Relaxed structures: KNbO3

In KNbO3, every O atom was replaced by S or Se. Each began in the structure of KNbO3, and the atoms and the lattice relaxed within its symmetry.

KNbSe3 (R3m), unstable to distortion according to a learned potential, relaxed in PBEsol (VASP):
{"group": "R3m", "cell": {"a": 7.15, "c": 8.983}, "sites": [["K", "3a", 0, 0, 0.4769], ["Nb", "3a", 0, 0, 0.031], ["Se", "9b", 0.0155, 0.5078, 0.4786]]}
